Trigonal BePb4SSe4 from first principles

This crystal was derived from BeCd4SSe4 (R3m; itself made from CdSe by substitution) by replacing Cd by Zn, then replacing Zn by Pb.

Method
We optimised the atoms and lattice with plane-wave r2SCAN in our DFT code, keeping the symmetry. For comparison we relaxed it with the hybrid HSE06 (our DFT code) and PBEsol (our DFT code).

Computing times, on virtual CPUs of a shared AMD EPYC server
Method | k-points | One run
r2SCAN (our DFT code) | 7×7×7 | 3.9 min on 1 CPU
PBEsol (our DFT code) | 7×7×7 | 2.7 min on 1 CPU
OFR2 (VASP) | 7×7×7 | not given
r2SCAN+SOC (our DFT code) | 7×7×7 | 3.8 min on 8 CPUs
MN15 (VASP) | 4×4×4 | not given
HSE06 (our DFT code) | 4×4×4 | 3.4 min on 4 CPUs
One run is the wall time to compute the 10-atom cell from scratch, at fixed geometry with those k-points, plus any analysis of its bands, orbitals and charges, which differs between methods. Semilocal runs correct the energies, forces and stresses of HSE06 (our DFT code) for a coarse k-mesh, and a single run's time leaves them out.

The cell's proportions changed by 42% as it relaxed. A machine-learned potential finds that this structure, once disturbed, distorts and gains at least 94 meV per atom. Spin-orbit coupling is left out of the properties listed below, though the crystal holds Pb. The formation energy's elemental references include the S8 molecule. The HSE06 k-mesh is coarse, which can put its gap about 0.1 eV off.

Properties
Band gap (eV): r2SCAN gives 0.79, HSE06 gives 1.14, PBEsol gives 0.32
Formation energy (eV/atom): r2SCAN gives −0.504, HSE06 gives −0.445, PBEsol gives −0.345
Volume per atom (Å³): r2SCAN gives 32.28, HSE06 gives 32.62, PBEsol gives 30.71
Harmonic-mean electron mass (m_e): r2SCAN gives 0.724, HSE06 gives 0.725, PBEsol gives 0.571

In r2SCAN the gap is indirect; the valence edge is mainly Se p and S p; the conduction edge is mainly Pb p and Se p. MN15 typically makes a semiconductor's gap 1.1 eV too wide. The hybrid MN15 in the program VASP disagrees on the band gap, giving 2.15 eV.

Stability
At 0 K, r2SCAN finds a vibration that is very soft or unstable.

Structure
Trigonal, R3m (No. 160, hexagonal axes), with a = 3.959 Å, c = 71.362 Å
Be 3a (0, 0, 0.1984)
S 3a (0, 0, 0.9446)
Se 3a (0, 0, 0.3506), 3a (0, 0, 0.7577), 3a (0, 0, 0.1644), 3a (0, 0, 0.5381)
Pb 3a (0, 0, 0.9947), 3a (0, 0, 0.4018), 3a (0, 0, 0.8087), 3a (0, 0, 0.5910)